Relaxed structures: MgAl2Se4

Superlattices of MgAl2Se4 and MgGa2Se4 were built with (100) interfaces. Each has n planes of Al and then n of Ga, and n was varied. Each stands free: its atoms and lattice relaxed, so the two kinds of layer share one in-plane lattice. The two pure crystals are given unstrained, in the same structure.

MgAlGaSe4 (P222), 1 + 1 superlattice, relaxed in PBEsol (GPAW):
{"group": "P222", "cell": {"a": 5.434, "b": 5.473, "c": 5.861}, "sites": [["Al", "1f", 0.5, 0, 0.5], ["Ga", "1g", 0, 0.5, 0.5], ["Mg", "1a", 0, 0, 0], ["Se", "4u", 0.2749, 0.2701, 0.7505]]}

MgAlGaSe4 (P222), 1 + 1 superlattice, relaxed in r2SCAN (VASP):
{"group": "P222", "cell": {"a": 5.469, "b": 5.471, "c": 5.916}, "sites": [["Al", "1f", 0.5, 0, 0.5], ["Ga", "1g", 0, 0.5, 0.5], ["Mg", "1a", 0, 0, 0], ["Se", "4u", 0.2695, 0.2655, 0.7452]]}

MgAlGaSe4 (P2), 2 + 2 superlattice, relaxed in PBEsol (GPAW):
{"group": "P2", "cell": {"a": 5.454, "b": 10.909, "c": 5.86, "beta": 90.01}, "sites": [["Al", "1b", 0, 0.2503, 0.5], ["Al", "1d", 0.5, 0.4992, 0.5], ["Ga", "1b", 0, 0.7498, 0.5], ["Ga", "1d", 0.5, 0.0008, 0.5], ["Mg", "1a", 0, 0.0005, 0], ["Mg", "1a", 0, 0.4994, 0], ["Se", "2e", 0.27, 0.1378, 0.2495], ["Se", "2e", 0.2713, 0.3641, 0.7482], ["Se", "2e", 0.2738, 0.8635, 0.7527], ["Se", "2e", 0.2748, 0.6347, 0.2495]]}

MgAlGaSe4 (P2), 2 + 2 superlattice, relaxed in r2SCAN (VASP):
{"group": "P2", "cell": {"a": 5.471, "b": 10.942, "c": 5.914, "beta": 90.01}, "sites": [["Al", "1b", 0, 0.2503, 0.5], ["Al", "1d", 0.5, 0.4995, 0.5], ["Ga", "1b", 0, 0.7498, 0.5], ["Ga", "1d", 0.5, 0.0005, 0.5], ["Mg", "1a", 0, 0.0004, 0], ["Mg", "1a", 0, 0.4996, 0], ["Se", "2e", 0.2652, 0.135, 0.2549], ["Se", "2e", 0.2663, 0.3668, 0.7428], ["Se", "2e", 0.2688, 0.8657, 0.7474], ["Se", "2e", 0.2697, 0.6325, 0.2547]]}

MgAlGaSe4 (P222), 3 + 3 superlattice, relaxed in HSE06 (VASP):
{"group": "P222", "cell": {"a": 5.474, "b": 5.934, "c": 16.393}, "sites": [["Al", "1h", 0.5, 0.5, 0.5], ["Al", "2s", 0, 0.5, 0.334], ["Ga", "1c", 0, 0.5, 0], ["Ga", "2t", 0.5, 0.5, 0.1675], ["Mg", "1d", 0, 0, 0.5], ["Mg", "2q", 0, 0, 0.1674], ["Se", "4u", 0.2647, 0.2559, 0.7429], ["Se", "4u", 0.2665, 0.258, 0.4115], ["Se", "4u", 0.2684, 0.2538, 0.0776]]}

MgAlGaSe4 (P222), 3 + 3 superlattice, relaxed in PBEsol (GPAW):
{"group": "P222", "cell": {"a": 5.461, "b": 5.862, "c": 16.339}, "sites": [["Al", "1h", 0.5, 0.5, 0.5], ["Al", "2s", 0, 0.5, 0.334], ["Ga", "1c", 0, 0.5, 0], ["Ga", "2t", 0.5, 0.5, 0.1675], ["Mg", "1d", 0, 0, 0.5], ["Mg", "2q", 0, 0, 0.1673], ["Se", "4u", 0.2697, 0.2496, 0.7411], ["Se", "4u", 0.2715, 0.2519, 0.4097], ["Se", "4u", 0.2736, 0.2474, 0.0759]]}

MgAlGaSe4 (P222), 3 + 3 superlattice, relaxed in r2SCAN (VASP):
{"group": "P222", "cell": {"a": 5.473, "b": 5.914, "c": 16.406}, "sites": [["Al", "1h", 0.5, 0.5, 0.5], ["Al", "2s", 0, 0.5, 0.3338], ["Ga", "1c", 0, 0.5, 0], ["Ga", "2t", 0.5, 0.5, 0.1673], ["Mg", "1d", 0, 0, 0.5], ["Mg", "2q", 0, 0, 0.1672], ["Se", "4u", 0.2651, 0.2548, 0.743], ["Se", "4u", 0.2665, 0.2571, 0.4114], ["Se", "4u", 0.2689, 0.2526, 0.0774]]}

MgGa2Se4 (P-42m), relaxed in PBEsol (GPAW):
{"group": "P-42m", "cell": {"a": 5.473, "c": 5.836}, "sites": [["Ga", "2f", 0, 0.5, 0.5], ["Mg", "1a", 0, 0, 0], ["Se", "4n", 0.2735, 0.2735, 0.7533]]}
